Relaxed structures: InGaSb2

In InGaSb2, every Sb atom was replaced by P or As. Each began in the structure of InGaSb2, and the atoms and the lattice relaxed within its symmetry.

InGaAs2 (R3m), held on the lattice of InGaSb2, relaxed in PBE (VASP):
{"group": "R3m", "cell": {"a": 4.548, "c": 22.316}, "sites": [["As", "3a", 0, 0, 0.1208], ["As", "3a", 0, 0, 0.6288], ["Ga", "3a", 0, 0, 0.0012], ["In", "3a", 0, 0, 0.4992]]}

InGaAs2 (R3m), held on the lattice of InGaSb2, relaxed in r2SCAN (VASP):
{"group": "R3m", "cell": {"a": 4.488, "c": 22.062}, "sites": [["As", "3a", 0, 0, 0.3711], ["As", "3a", 0, 0, 0.8794], ["Ga", "3a", 0, 0, 0.9988], ["In", "3a", 0, 0, 0.5008]]}
